Relaxed structures: InAlO3

In InAlO3, every Al atom was replaced by Sc or Ga. Each began in the structure of InAlO3, and the atoms and the lattice relaxed within its symmetry.

InScO3 (R3c), held on the lattice of InAlO3, relaxed in PBE (VASP):
{"group": "R3c", "cell": {"a": 5.199, "c": 13.516}, "sites": [["In", "6a", 0, 0, 0.1359], ["O", "18b", 0.0484, 0.3628, 0.419], ["Sc", "6a", 0, 0, 0.3571]]}
